Relaxed structures: ZnWO4

In ZnWO4, one O atom in 16 (2-fold site) was replaced by S, As or Se. All runs used one cell of 24 atoms, in which the atoms and the lattice relaxed.

ZnWO4 (P2/c), relaxed in CAM-B3LYP:
{"group": "P2/c", "cell": {"a": 4.69, "b": 5.759, "c": 4.919, "beta": 90.75}, "sites": [["O", "4g", 0.2458, 0.1276, 0.098], ["O", "4g", 0.2859, 0.394, 0.5624], ["W", "2f", 0.5, 0.3175, 0.25], ["Zn", "2e", 0, 0.1845, 0.75]]}

S substituting for O (2-fold site) in ZnWO4 (P2/c), 1 in 16, relaxed in r2SCAN:
24
Lattice="-4.6148 0.0071 -4.69 4.9915 -0.0849 -4.9399 4.8771 -6.6555 -0.1715" pbc="T T T"
W 2.737 -4.477 -8.521
Zn 0.418 -1.668 -8.451
O 3.865 -5.531 -7.639
O 3.759 -2.748 -7.568
O 1.647 -3.917 -7.083
O 1.488 -1.176 -6.842
Zn 5.081 -5 -6.184
W 2.665 -2.267 -6.1
Zn 0.259 -4.803 -6.02
O 3.688 -3.982 -5.164
O 3.737 -1.202 -5.193
O -0.962 -1.126 -5.171
O -1.14 -3.86 -5.022
O 6.37 -2.78 -4.792
O 6.237 -5.575 -4.683
O 1.56 -2.868 -4.646
S 1.369 -6.059 -4.538
W 2.66 -4.452 -3.655
Zn 0.192 -1.771 -3.695
O 3.791 -5.499 -2.809
O 3.624 -2.748 -2.754
O 1.519 -3.925 -2.22
O 1.379 -1.163 -2.24
W 2.488 -2.194 -1.316

S substituting for O (2-fold site) in ZnWO4 (P2/c), 1 in 16, relaxed in PBEsol:
24
Lattice="-4.5905 0.0146 -4.6667 4.9917 -0.088 -4.9413 4.8716 -6.7424 -0.18" pbc="T T T"
W 2.753 -4.505 -8.511
Zn 0.45 -1.693 -8.443
O 3.889 -5.568 -7.635
O 3.771 -2.798 -7.564
O 1.664 -3.962 -7.06
O 1.502 -1.222 -6.843
Zn 5.083 -5.023 -6.184
W 2.676 -2.322 -6.094
Zn 0.293 -4.859 -5.976
O 3.685 -4.023 -5.17
O 3.753 -1.249 -5.189
O -0.941 -1.161 -5.139
O -1.118 -3.893 -5.015
O 6.371 -2.829 -4.79
O 6.228 -5.613 -4.7
O 1.567 -2.916 -4.634
S 1.386 -6.132 -4.509
W 2.661 -4.487 -3.651
Zn 0.206 -1.821 -3.683
O 3.802 -5.523 -2.798
O 3.62 -2.782 -2.766
O 1.52 -3.955 -2.216
O 1.372 -1.198 -2.232
W 2.492 -2.242 -1.32

S substituting for O (2-fold site) in ZnWO4 (P2/c), 1 in 16, relaxed in HSE06 (doubtful: it relaxed to a cell whose proportions differ from the given one's by over 8%):
24
Lattice="-4.596 0.0529 -4.6043 5.0868 -0.1824 -4.9627 5.0071 -7.4934 -0.252" pbc="T T T"
W 2.879 -4.939 -8.507
O 3.965 -6.006 -7.619
O 3.945 -3.251 -7.532
O 1.785 -4.343 -7.091
O 1.737 -1.611 -6.937
Zn 5.196 -5.377 -6.21
W 2.835 -2.711 -6.111
Zn 0.392 -5.169 -5.939
O 3.927 -1.665 -5.215
O 3.782 -4.433 -5.149
O -0.876 -1.502 -5.094
O -1.059 -4.238 -4.958
O 6.535 -3.281 -4.876
O 6.365 -6.056 -4.76
O 1.68 -3.288 -4.689
S 1.48 -6.587 -4.532
Zn 5.171 -2.282 -3.811
W 2.704 -4.93 -3.681
Zn 0.303 -2.24 -3.672
O 3.838 -5.902 -2.793
O 3.717 -3.185 -2.756
O 1.575 -4.323 -2.286
O 1.505 -1.552 -2.256
W 2.595 -2.604 -1.354

S substituting for O (2-fold site) in ZnWO4 (P2/c), 1 in 16, relaxed in CAM-B3LYP (doubtful: it relaxed to a cell whose proportions differ from the given one's by over 8%):
24
Lattice="-4.6065 0.0425 -4.6381 5.0496 -0.1553 -4.9509 4.9688 -7.3703 -0.2192" pbc="T T T"
W 2.823 -4.865 -8.508
O 3.919 -5.922 -7.623
O 3.882 -3.165 -7.542
O 1.738 -4.28 -7.079
O 1.669 -1.548 -6.927
Zn 5.147 -5.321 -6.194
W 2.779 -2.635 -6.106
Zn 0.343 -5.137 -5.964
O 3.738 -4.363 -5.152
O 3.875 -1.593 -5.213
O -0.912 -1.45 -5.109
O -1.093 -4.191 -4.987
O 6.483 -3.191 -4.836
O 6.316 -5.968 -4.727
O 1.643 -3.214 -4.668
S 1.449 -6.515 -4.54
Zn 5.121 -2.176 -3.791
W 2.67 -4.864 -3.678
Zn 0.271 -2.154 -3.669
O 3.809 -5.829 -2.796
O 3.682 -3.105 -2.752
O 1.554 -4.273 -2.266
O 1.468 -1.498 -2.235
W 2.57 -2.539 -1.337

As substituting for O (2-fold site) in ZnWO4 (P2/c), 1 in 16, spin-polarized, relaxed in r2SCAN:
24
Lattice="-4.6088 -0.0382 -4.6884 4.9874 0.06 -4.9403 4.8083 -7.0547 -0.1311" pbc="T T T"
W 2.712 -4.571 -8.544
Zn 0.401 -1.798 -8.437
O 3.905 -5.606 -7.694
O 3.73 -2.856 -7.53
O 1.63 -4.075 -7.087
O 1.437 -1.326 -6.803
Zn 5.06 -5.023 -6.191
W 2.615 -2.414 -6.068
Zn 0.282 -5.036 -6.009
O 3.599 -4.17 -5.176
O 3.676 -1.349 -5.153
O -1.051 -1.281 -5.054
O -1.152 -4.049 -5.033
O 6.334 -2.857 -4.774
O 6.25 -5.64 -4.733
O 1.518 -3.037 -4.611
As 1.212 -6.51 -4.424
W 2.593 -4.643 -3.649
Zn 0.152 -1.992 -3.617
O 3.811 -5.601 -2.831
O 3.614 -2.823 -2.703
O 1.482 -4.103 -2.234
O 1.328 -1.332 -2.171
W 2.498 -2.342 -1.281

As substituting for O (2-fold site) in ZnWO4 (P2/c), 1 in 16, spin-polarized, relaxed in PBEsol:
24
Lattice="-4.5784 -0.0614 -4.6881 4.959 0.1502 -4.9449 4.6956 -6.9479 -0.0872" pbc="T T T"
W 2.68 -4.444 -8.546
Zn 0.345 -1.689 -8.42
O 3.928 -5.479 -7.74
O 3.66 -2.748 -7.525
O 1.603 -4.014 -7.056
O 1.349 -1.262 -6.774
Zn 5.011 -4.895 -6.191
Zn 0.28 -5.01 -5.982
W 2.55 -2.345 -6.046
O 3.534 -4.083 -5.182
O 3.605 -1.257 -5.137
O -1.168 -3.998 -5.032
O -1.109 -1.242 -5.026
O 6.195 -5.502 -4.738
O 6.253 -2.731 -4.739
O 1.464 -2.965 -4.578
As 1.116 -6.414 -4.287
W 2.552 -4.54 -3.624
Zn 0.087 -1.931 -3.596
O 3.781 -5.506 -2.818
O 3.532 -2.744 -2.707
O 1.437 -4.01 -2.185
O 1.233 -1.269 -2.137
W 2.415 -2.292 -1.266

As substituting for O (2-fold site) in ZnWO4 (P2/c), 1 in 16, spin-polarized, relaxed in HSE06 (doubtful: it relaxed to a cell whose proportions differ from the given one's by over 8%):
24
Lattice="-4.6073 0.0247 -4.6294 5.0687 -0.0701 -4.9594 4.9972 -7.8556 -0.2156" pbc="T T T"
W 2.852 -5.025 -8.54
O 3.994 -6.086 -7.689
O 3.921 -3.355 -7.525
O 1.771 -4.479 -7.102
O 1.699 -1.734 -6.913
Zn 5.178 -5.454 -6.219
W 2.795 -2.846 -6.102
Zn 0.394 -5.4 -5.96
O 3.707 -4.613 -5.178
O 3.894 -1.812 -5.203
O -1.076 -4.403 -5
O -0.92 -1.634 -5.021
O 6.371 -6.126 -4.781
O 6.518 -3.361 -4.844
O 1.662 -3.424 -4.664
As 1.356 -7.025 -4.479
Zn 5.162 -2.349 -3.791
W 2.655 -5.09 -3.69
Zn 0.297 -2.402 -3.611
O 3.866 -5.994 -2.836
O 3.734 -3.24 -2.707
O 1.557 -4.505 -2.309
O 1.482 -1.719 -2.183
W 2.636 -2.737 -1.305

As substituting for O (2-fold site) in ZnWO4 (P2/c), 1 in 16, spin-polarized, relaxed in CAM-B3LYP (doubtful: it relaxed to a cell whose proportions differ from the given one's by over 8%):
24
Lattice="-4.6088 0.0183 -4.644 5.0492 -0.0598 -4.954 4.9779 -8.0398 -0.2035" pbc="T T T"
W 2.821 -5.116 -8.539
O 3.961 -6.169 -7.682
O 3.894 -3.438 -7.528
O 1.745 -4.567 -7.097
O 1.683 -1.824 -6.926
Zn 5.147 -5.551 -6.212
W 2.776 -2.923 -6.1
Zn 0.365 -5.517 -5.98
O 3.685 -4.699 -5.18
O 3.88 -1.896 -5.201
O -1.093 -4.507 -5.016
O -0.93 -1.729 -5.013
O 6.338 -6.204 -4.767
O 6.492 -3.442 -4.823
O 1.649 -3.504 -4.653
As 1.356 -7.134 -4.517
Zn 5.135 -2.45 -3.778
W 2.623 -5.194 -3.702
Zn 0.29 -2.483 -3.598
O 3.842 -6.075 -2.842
O 3.722 -3.308 -2.694
O 1.539 -4.615 -2.314
O 1.467 -1.814 -2.165
W 2.633 -2.819 -1.29

Se substituting for O (2-fold site) in ZnWO4 (P2/c), 1 in 16, relaxed in r2SCAN:
24
Lattice="-4.594 0.0287 -4.6281 5.0489 -0.1197 -4.9538 4.912 -7.3096 -0.2186" pbc="T T T"
W 2.802 -4.814 -8.508
O 3.907 -5.876 -7.613
O 3.864 -3.101 -7.529
O 1.709 -4.224 -7.088
O 1.616 -1.494 -6.891
Zn 5.131 -5.256 -6.206
W 2.754 -2.589 -6.093
Zn 0.339 -5.058 -5.945
O 3.732 -4.311 -5.151
O 3.827 -1.53 -5.173
O -0.928 -1.414 -5.101
O -1.102 -4.152 -4.968
O 6.437 -3.122 -4.846
O 6.289 -5.919 -4.75
O 1.604 -3.202 -4.671
Se 1.428 -6.622 -4.559
Zn 5.092 -2.104 -3.779
W 2.677 -4.823 -3.664
Zn 0.24 -2.143 -3.677
O 3.828 -5.795 -2.782
O 3.667 -3.07 -2.745
O 1.532 -4.236 -2.263
O 1.429 -1.455 -2.263
W 2.53 -2.498 -1.341

Se substituting for O (2-fold site) in ZnWO4 (P2/c), 1 in 16, relaxed in PBEsol:
24
Lattice="-4.5691 0.0324 -4.6085 5.0469 -0.1074 -4.9578 4.8905 -7.4315 -0.2176" pbc="T T T"
W 2.811 -4.848 -8.499
O 3.926 -5.92 -7.614
O 3.866 -3.157 -7.53
O 1.719 -4.276 -7.062
O 1.624 -1.543 -6.895
Zn 5.128 -5.297 -6.207
W 2.758 -2.65 -6.088
Zn 0.365 -5.135 -5.908
O 3.719 -4.362 -5.162
O 3.842 -1.584 -5.174
O -0.916 -1.471 -5.068
O -1.088 -4.208 -4.962
O 6.27 -5.962 -4.759
O 6.428 -3.178 -4.838
O 1.609 -3.251 -4.654
Se 1.428 -6.702 -4.515
Zn 5.082 -2.164 -3.782
W 2.666 -4.867 -3.665
Zn 0.245 -2.199 -3.658
O 3.834 -5.826 -2.782
O 3.651 -3.117 -2.754
O 1.525 -4.283 -2.254
O 1.407 -1.51 -2.24
W 2.522 -2.566 -1.337

Se substituting for O (2-fold site) in ZnWO4 (P2/c), 1 in 16, relaxed in HSE06 (doubtful: it relaxed to a cell whose proportions differ from the given one's by over 8%):
24
Lattice="-4.5949 0.0634 -4.5924 5.1043 -0.1444 -4.9687 4.9748 -8.0728 -0.2283" pbc="T T T"
W 2.877 -5.179 -8.496
O 3.96 -6.248 -7.609
O 3.948 -3.495 -7.507
O 1.779 -4.582 -7.084
O 1.742 -1.856 -6.928
Zn 5.196 -5.606 -6.21
W 2.833 -2.958 -6.091
Zn 0.398 -5.412 -5.908
O 3.924 -1.919 -5.184
O 3.773 -4.686 -5.138
O -0.905 -1.766 -5.05
O -1.073 -4.501 -4.932
O 6.528 -3.533 -4.873
O 6.367 -6.302 -4.771
O 1.667 -3.556 -4.68
Se 1.48 -7.035 -4.54
Zn 5.157 -2.583 -3.783
W 2.697 -5.206 -3.674
Zn 0.287 -2.527 -3.646
O 3.848 -6.146 -2.784
O 3.704 -3.445 -2.732
O 1.561 -4.601 -2.285
O 1.484 -1.825 -2.232
W 2.578 -2.878 -1.335

Se substituting for O (2-fold site) in ZnWO4 (P2/c), 1 in 16, relaxed in CAM-B3LYP (doubtful: it relaxed to a cell whose proportions differ from the given one's by over 8%):
24
Lattice="-4.6059 0.0655 -4.6241 5.0672 -0.1474 -4.9539 4.9666 -7.9782 -0.2059" pbc="T T T"
W 2.829 -5.133 -8.497
O 3.919 -6.194 -7.609
O 3.902 -3.442 -7.519
O 1.744 -4.54 -7.071
O 1.7 -1.813 -6.927
Zn 5.155 -5.583 -6.195
W 2.796 -2.907 -6.09
Zn 0.358 -5.398 -5.932
O 3.896 -1.876 -5.187
O 3.741 -4.644 -5.142
O -0.916 -1.723 -5.068
O -1.094 -4.461 -4.964
O 6.494 -3.482 -4.835
O 6.323 -6.251 -4.738
O 1.647 -3.5 -4.663
Se 1.454 -6.985 -4.545
Zn 5.129 -2.507 -3.772
W 2.673 -5.164 -3.673
Zn 0.276 -2.454 -3.647
O 3.826 -6.098 -2.787
O 3.688 -3.388 -2.732
O 1.551 -4.563 -2.271
O 1.472 -1.784 -2.218
W 2.574 -2.829 -1.324
